Relaxed structures: Hf2InC

In Hf2InC, every Hf atom was replaced by Sc, Zr or Ta. Each began in the structure of Hf2InC, and the atoms and the lattice relaxed within its symmetry.

Sc2InC (R3m), relaxed in r2SCAN:
{"group": "R3m", "cell": {"a": 3.336, "c": 23.032}, "sites": [["C", "3a", 0, 0, 0.3912], ["In", "3a", 0, 0, 0.5587], ["Sc", "3a", 0, 0, 0.0046], ["Sc", "3a", 0, 0, 0.7779]]}

Sc2InC (R3m), relaxed in PBEsol:
{"group": "R3m", "cell": {"a": 3.303, "c": 22.871}, "sites": [["C", "3a", 0, 0, 0.3912], ["In", "3a", 0, 0, 0.5587], ["Sc", "3a", 0, 0, 0.0047], ["Sc", "3a", 0, 0, 0.7778]]}

Sc2InC (R3m), relaxed in r2SCAN+rVV10:
{"group": "R3m", "cell": {"a": 3.326, "c": 22.945}, "sites": [["C", "3a", 0, 0, 0.3912], ["In", "3a", 0, 0, 0.5587], ["Sc", "3a", 0, 0, 0.0044], ["Sc", "3a", 0, 0, 0.7781]]}

Sc2InC (R3m), relaxed in HSE06:
{"group": "R3m", "cell": {"a": 3.335, "c": 23.039}, "sites": [["C", "3a", 0, 0, 0.3912], ["In", "3a", 0, 0, 0.5589], ["Sc", "3a", 0, 0, 0.0048], ["Sc", "3a", 0, 0, 0.7776]]}

Zr2InC (R3m), relaxed in r2SCAN+rVV10:
{"group": "R3m", "cell": {"a": 3.344, "c": 22.608}, "sites": [["C", "3a", 0, 0, 0.6094], ["In", "3a", 0, 0, 0.4417], ["Zr", "3a", 0, 0, 0.22], ["Zr", "3a", 0, 0, 0.9965]]}

Ta2InC (R3m), relaxed in PBEsol:
{"group": "R3m", "cell": {"a": 3.12, "c": 21.67}, "sites": [["C", "3a", 0, 0, 0.3913], ["In", "3a", 0, 0, 0.5585], ["Ta", "3a", 0, 0, 0.0021], ["Ta", "3a", 0, 0, 0.7805]]}

Ta2InC (R3m), relaxed in r2SCAN+rVV10:
{"group": "R3m", "cell": {"a": 3.119, "c": 21.821}, "sites": [["C", "3a", 0, 0, 0.3913], ["In", "3a", 0, 0, 0.5585], ["Ta", "3a", 0, 0, 0.0016], ["Ta", "3a", 0, 0, 0.781]]}

Ta2InC (R3m), relaxed in HSE06:
{"group": "R3m", "cell": {"a": 3.126, "c": 21.826}, "sites": [["C", "3a", 0, 0, 0.6088], ["In", "3a", 0, 0, 0.4414], ["Ta", "3a", 0, 0, 0.2196], ["Ta", "3a", 0, 0, 0.9978]]}

Ta2InC (R3m), held on the lattice of Hf2InC, relaxed in r2SCAN:
{"group": "R3m", "cell": {"a": 3.306, "c": 22.335}, "sites": [["C", "3a", 0, 0, 0.3908], ["In", "3a", 0, 0, 0.5589], ["Ta", "3a", 0, 0, 0.0055], ["Ta", "3a", 0, 0, 0.7772]]}

Ta2InC (R3m), held on the lattice of Hf2InC, relaxed in PBEsol:
{"group": "R3m", "cell": {"a": 3.281, "c": 22.185}, "sites": [["C", "3a", 0, 0, 0.391], ["In", "3a", 0, 0, 0.5588], ["Ta", "3a", 0, 0, 0.0052], ["Ta", "3a", 0, 0, 0.7773]]}

Ta2InC (R3m), held on the lattice of Hf2InC, relaxed in r2SCAN+rVV10:
{"group": "R3m", "cell": {"a": 3.295, "c": 22.248}, "sites": [["C", "3a", 0, 0, 0.6092], ["In", "3a", 0, 0, 0.4411], ["Ta", "3a", 0, 0, 0.2225], ["Ta", "3a", 0, 0, 0.9948]]}

Ta2InC (R3m), held on the lattice of Hf2InC, relaxed in HSE06:
{"group": "R3m", "cell": {"a": 3.307, "c": 22.374}, "sites": [["C", "3a", 0, 0, 0.3909], ["In", "3a", 0, 0, 0.559], ["Ta", "3a", 0, 0, 0.0059], ["Ta", "3a", 0, 0, 0.7766]]}
